Crystal record: MnGaAl3 (Imma)

The starting structure is a calculated one from the Alexandria database (agm005872699).

How was it computed?
PBEsol: plane-wave DFT (VASP), gave the structure
PET-OMat-S: machine-learned potential, relaxed for itself
r2SCAN: meta-GGA DFT (GPAW), at the PBEsol geometry

Computing times, on virtual CPUs of a shared AMD EPYC server
Method | k-points | One run
PBEsol (VASP) | 8×8×8 | not given
r2SCAN (GPAW) | 8×8×8 | 5.8 min on 8 CPUs
PET-OMat-S | n/a | under 1 s on 1 CPU
PBEsol+DMFT (w2dynamics) | 8×8×8 | not given
One run is the wall time to compute the 10-atom cell from scratch, at fixed geometry with those k-points, plus any analysis of its bands, orbitals and charges, which differs between methods. DMFT's k-points and times are for primitive cells, which can have fewer atoms, and one run covers its bands and all the iterations of its loop.

A machine-learned potential finds that this structure, once disturbed, distorts and gains at least 7 meV per atom. The formation energy's elemental references include antiferromagnetic fcc Mn. Bulk MnGaAl3 was computed with parallel spins. At its relaxed geometry under PBEsol, the lower of two antiparallel starts ends within 15 meV per magnetic atom, so the true order is left open.

Where are the atoms?
The crystal is orthorhombic (Imma). Its primitive cell in extended XYZ format, in Å:
10
Lattice="2.4424 -4.8195 3.2203 -2.4424 4.8195 3.2203 -2.4424 -4.8195 -3.2203" pbc="T T T"
Al -1.221 -2.41 1.61
Al 1.221 -2.41 1.61
Al 0 -1.129 3.87
Al -2.442 -3.691 -0.65
Al 0 -3.691 3.87
Al -2.442 -1.129 -0.65
Mn -2.442 2.41 2.713
Mn 0 -7.229 0.507
Ga 0 0 0
Ga 0 -4.819 0

What does the calculation predict?
Property | PBEsol | PET-OMat-S | r2SCAN
Formation energy (eV/atom) | −0.144 | −0.153 | n/a
Spin moment per atom (μB) | 0.11 | n/a | 0.29
Volume per atom (Å³) | 15.16 | 15.63 | n/a
Bulk modulus (GPa) | n/a | 87 | n/a

It has no band gap in PBEsol, and the states at the Fermi level are mainly Mn d. Dynamical mean-field theory (PBEsol+DMFT in w2dynamics; U = 6 eV and J = 0.76 eV on Mn d) describes the paramagnet at 600 K. Such results depend on U and J. The paramagnet is a Fermi liquid. It has a mass enhancement of 1.5 and no large unscreened d moment.

What is known of its stability?
At 0 K, PET-OMat-S finds it unstable, with imaginary vibration at the zone centre (down to 91i cm⁻¹).